Relaxed structures: MgCdZn4O6

A uniaxial stress strained MgCdZn4O6 along [1-100]. Positive strain is tensile. Indices refer to the conventional cell of the ordered crystal (P3m1). The atoms and the rest of the lattice relaxed, so that the only stress is the imposed one.

MgCdZn4O6 (P3m1), relaxed in PBEsol (VASP):
{"group": "P3m1", "cell": {"a": 3.287, "c": 16.061}, "sites": [["Cd", "1b", "1/3", "2/3", 0.0042], ["Mg", "1b", "1/3", "2/3", 0.6591], ["O", "1b", "1/3", "2/3", 0.142], ["O", "1b", "1/3", "2/3", 0.4632], ["O", "1b", "1/3", "2/3", 0.7821], ["O", "1c", "2/3", "1/3", 0.3026], ["O", "1c", "2/3", "1/3", 0.6236], ["O", "1c", "2/3", "1/3", 0.9422], ["Zn", "1b", "1/3", "2/3", 0.3402], ["Zn", "1c", "2/3", "1/3", 0.1795], ["Zn", "1c", "2/3", "1/3", 0.5011], ["Zn", "1c", "2/3", "1/3", 0.8208]]}

MgCdZn4O6 (P3m1), +0.5% uniaxial strain along [1-100], relaxed in PBEsol (VASP):
{"group": "Cm", "cell": {"a": 5.721, "b": 3.279, "c": 16.038, "beta": 90.01}, "sites": [["Cd", "2a", 0.1659, 0.5, 0.996], ["Mg", "2a", 0.1662, 0.5, 0.341], ["O", "2a", 0.1657, 0.5, 0.2178], ["O", "2a", 0.166, 0.5, 0.5366], ["O", "2a", 0.1662, 0.5, 0.8578], ["O", "2a", 0.3339, 0, 0.3763], ["O", "2a", 0.3341, 0, 0.0577], ["O", "2a", 0.3343, 0, 0.6972], ["Zn", "2a", 0.1665, 0.5, 0.6599], ["Zn", "2a", 0.3334, 0, 0.1793], ["Zn", "2a", 0.3338, 0, 0.499], ["Zn", "2a", 0.334, 0, 0.8206]]}

MgCdZn4O6 (P3m1), +1% uniaxial strain along [1-100], relaxed in PBEsol (VASP):
{"group": "Cm", "cell": {"a": 5.749, "b": 3.272, "c": 16.014, "beta": 90.02}, "sites": [["Cd", "2a", 0.1652, 0.5, 0.9961], ["Mg", "2a", 0.1657, 0.5, 0.3412], ["O", "2a", 0.1647, 0.5, 0.2177], ["O", "2a", 0.1652, 0.5, 0.5365], ["O", "2a", 0.1658, 0.5, 0.8577], ["O", "2a", 0.3345, 0, 0.3762], ["O", "2a", 0.3349, 0, 0.0576], ["O", "2a", 0.3352, 0, 0.6971], ["Zn", "2a", 0.1662, 0.5, 0.66], ["Zn", "2a", 0.3336, 0, 0.1794], ["Zn", "2a", 0.3342, 0, 0.4991], ["Zn", "2a", 0.3347, 0, 0.8207]]}

MgCdZn4O6 (P3m1), +1.5% uniaxial strain along [1-100], relaxed in PBEsol (VASP):
{"group": "Cm", "cell": {"a": 5.778, "b": 3.266, "c": 15.99, "beta": 90.03}, "sites": [["Cd", "2a", 0.1645, 0.5, 0.9963], ["Mg", "2a", 0.1653, 0.5, 0.3413], ["O", "2a", 0.1639, 0.5, 0.2177], ["O", "2a", 0.1645, 0.5, 0.5364], ["O", "2a", 0.1653, 0.5, 0.8576], ["O", "2a", 0.3351, 0, 0.3761], ["O", "2a", 0.3355, 0, 0.0575], ["O", "2a", 0.3362, 0, 0.6969], ["Zn", "2a", 0.1661, 0.5, 0.6601], ["Zn", "2a", 0.3338, 0, 0.1796], ["Zn", "2a", 0.3345, 0, 0.4992], ["Zn", "2a", 0.3352, 0, 0.8207]]}

MgCdZn4O6 (P3m1), +1.5% uniaxial strain along [1-100], other dimensions held, relaxed in PBEsol (VASP):
{"group": "Cm", "cell": {"a": 5.778, "b": 3.287, "c": 16.061, "beta": 90.0}, "sites": [["Cd", "2a", 0.1652, 0.5, 0.9964], ["Mg", "2a", 0.1659, 0.5, 0.3412], ["O", "2a", 0.1648, 0.5, 0.2176], ["O", "2a", 0.1652, 0.5, 0.5365], ["O", "2a", 0.1656, 0.5, 0.8577], ["O", "2a", 0.3346, 0, 0.3763], ["O", "2a", 0.3349, 0, 0.0574], ["O", "2a", 0.3352, 0, 0.6971], ["Zn", "2a", 0.1662, 0.5, 0.6601], ["Zn", "2a", 0.3337, 0, 0.1793], ["Zn", "2a", 0.3342, 0, 0.4992], ["Zn", "2a", 0.3345, 0, 0.8207]]}
